Relaxed structures: ScZrNi4Al2

In ScZrNi4Al2, every Zr atom was replaced by Ti, Nb or Hf. Each began in the structure of ScZrNi4Al2, and the atoms and the lattice relaxed within its symmetry.

ScZrNi4Al2 (P-6m2), relaxed in PBEsol (our DFT code):
{"group": "P-6m2", "cell": {"a": 4.058, "c": 7.961}, "sites": [["Al", "2i", "2/3", "1/3", 0.2468], ["Ni", "2g", 0, 0, 0.3348], ["Ni", "2h", "1/3", "2/3", 0.1675], ["Sc", "1a", 0, 0, 0], ["Zr", "1d", "1/3", "2/3", 0.5]]}

ScZrNi4Al2 (P-6m2), relaxed in WC (Quantum ESPRESSO):
{"group": "P-6m2", "cell": {"a": 4.058, "c": 7.974}, "sites": [["Al", "2i", "2/3", "1/3", 0.2466], ["Ni", "2g", 0, 0, 0.3348], ["Ni", "2h", "1/3", "2/3", 0.1673], ["Sc", "1a", 0, 0, 0], ["Zr", "1d", "1/3", "2/3", 0.5]]}

ScZrNi4Al2 (P-6m2), relaxed in TM (VASP):
{"group": "P-6m2", "cell": {"a": 4.061, "c": 7.996}, "sites": [["Al", "2i", "2/3", "1/3", 0.2471], ["Ni", "2g", 0, 0, 0.3338], ["Ni", "2h", "1/3", "2/3", 0.1687], ["Sc", "1a", 0, 0, 0], ["Zr", "1d", "1/3", "2/3", 0.5]]}

ScZrNi4Al2 (P-6m2), relaxed in HSE06 (our DFT code):
{"group": "P-6m2", "cell": {"a": 4.056, "c": 8.09}, "sites": [["Al", "2i", "2/3", "1/3", 0.2469], ["Ni", "2g", 0, 0, 0.3336], ["Ni", "2h", "1/3", "2/3", 0.1707], ["Sc", "1a", 0, 0, 0], ["Zr", "1d", "1/3", "2/3", 0.5]]}

ScZrNi4Al2 (P-6m2), relaxed in HSEsol (our DFT code):
{"group": "P-6m2", "cell": {"a": 4.025, "c": 8.004}, "sites": [["Al", "2i", "2/3", "1/3", 0.2466], ["Ni", "2g", 0, 0, 0.3335], ["Ni", "2h", "1/3", "2/3", 0.17], ["Sc", "1a", 0, 0, 0], ["Zr", "1d", "1/3", "2/3", 0.5]]}

ScTiNi4Al2 (P-6m2), relaxed in PBEsol (our DFT code):
{"group": "P-6m2", "cell": {"a": 4.023, "c": 7.726}, "sites": [["Al", "2i", "2/3", "1/3", 0.2617], ["Ni", "2g", 0, 0, 0.3433], ["Ni", "2h", "1/3", "2/3", 0.1751], ["Sc", "1a", 0, 0, 0], ["Ti", "1d", "1/3", "2/3", 0.5]]}

ScTiNi4Al2 (P-6m2), relaxed in TM (VASP):
{"group": "P-6m2", "cell": {"a": 4.025, "c": 7.76}, "sites": [["Al", "2i", "2/3", "1/3", 0.2625], ["Ni", "2g", 0, 0, 0.3435], ["Ni", "2h", "1/3", "2/3", 0.176], ["Sc", "1a", 0, 0, 0], ["Ti", "1d", "1/3", "2/3", 0.5]]}

ScTiNi4Al2 (P-6m2), relaxed in HSE06 (our DFT code):
{"group": "P-6m2", "cell": {"a": 4.02, "c": 7.835}, "sites": [["Al", "2i", "2/3", "1/3", 0.2622], ["Ni", "2g", 0, 0, 0.3429], ["Ni", "2h", "1/3", "2/3", 0.1788], ["Sc", "1a", 0, 0, 0], ["Ti", "1d", "1/3", "2/3", 0.5]]}

ScNbNi4Al2 (P-6m2), relaxed in PBEsol (our DFT code):
{"group": "P-6m2", "cell": {"a": 4.032, "c": 7.784}, "sites": [["Al", "2i", "2/3", "1/3", 0.2562], ["Nb", "1d", "1/3", "2/3", 0.5], ["Ni", "2g", 0, 0, 0.3429], ["Ni", "2h", "1/3", "2/3", 0.1736], ["Sc", "1a", 0, 0, 0]]}

ScNbNi4Al2 (P-6m2), relaxed in TM (VASP):
{"group": "P-6m2", "cell": {"a": 4.033, "c": 7.809}, "sites": [["Al", "2i", "2/3", "1/3", 0.257], ["Nb", "1d", "1/3", "2/3", 0.5], ["Ni", "2g", 0, 0, 0.3426], ["Ni", "2h", "1/3", "2/3", 0.1745], ["Sc", "1a", 0, 0, 0]]}

ScNbNi4Al2 (P-6m2), relaxed in HSE06 (our DFT code):
{"group": "P-6m2", "cell": {"a": 4.032, "c": 7.866}, "sites": [["Al", "2i", "2/3", "1/3", 0.2572], ["Nb", "1d", "1/3", "2/3", 0.5], ["Ni", "2g", 0, 0, 0.3428], ["Ni", "2h", "1/3", "2/3", 0.1775], ["Sc", "1a", 0, 0, 0]]}

ScHfNi4Al2 (P-6m2), relaxed in PBEsol (our DFT code):
{"group": "P-6m2", "cell": {"a": 4.048, "c": 7.947}, "sites": [["Al", "2i", "2/3", "1/3", 0.2479], ["Hf", "1d", "1/3", "2/3", 0.5], ["Ni", "2g", 0, 0, 0.3369], ["Ni", "2h", "1/3", "2/3", 0.1687], ["Sc", "1a", 0, 0, 0]]}

ScHfNi4Al2 (P-6m2), relaxed in WC (Quantum ESPRESSO):
{"group": "P-6m2", "cell": {"a": 4.048, "c": 7.954}, "sites": [["Al", "2i", "2/3", "1/3", 0.2475], ["Hf", "1d", "1/3", "2/3", 0.5], ["Ni", "2g", 0, 0, 0.3371], ["Ni", "2h", "1/3", "2/3", 0.1686], ["Sc", "1a", 0, 0, 0]]}

ScHfNi4Al2 (P-6m2), relaxed in TM (VASP):
{"group": "P-6m2", "cell": {"a": 4.047, "c": 7.962}, "sites": [["Al", "2i", "2/3", "1/3", 0.2492], ["Hf", "1d", "1/3", "2/3", 0.5], ["Ni", "2g", 0, 0, 0.3366], ["Ni", "2h", "1/3", "2/3", 0.1698], ["Sc", "1a", 0, 0, 0]]}

ScHfNi4Al2 (P-6m2), relaxed in HSE06 (our DFT code):
{"group": "P-6m2", "cell": {"a": 4.047, "c": 8.082}, "sites": [["Al", "2i", "2/3", "1/3", 0.2474], ["Hf", "1d", "1/3", "2/3", 0.5], ["Ni", "2g", 0, 0, 0.3355], ["Ni", "2h", "1/3", "2/3", 0.172], ["Sc", "1a", 0, 0, 0]]}

ScHfNi4Al2 (P-6m2), relaxed in HSEsol (our DFT code):
{"group": "P-6m2", "cell": {"a": 4.017, "c": 7.99}, "sites": [["Al", "2i", "2/3", "1/3", 0.2473], ["Hf", "1d", "1/3", "2/3", 0.5], ["Ni", "2g", 0, 0, 0.3355], ["Ni", "2h", "1/3", "2/3", 0.1711], ["Sc", "1a", 0, 0, 0]]}
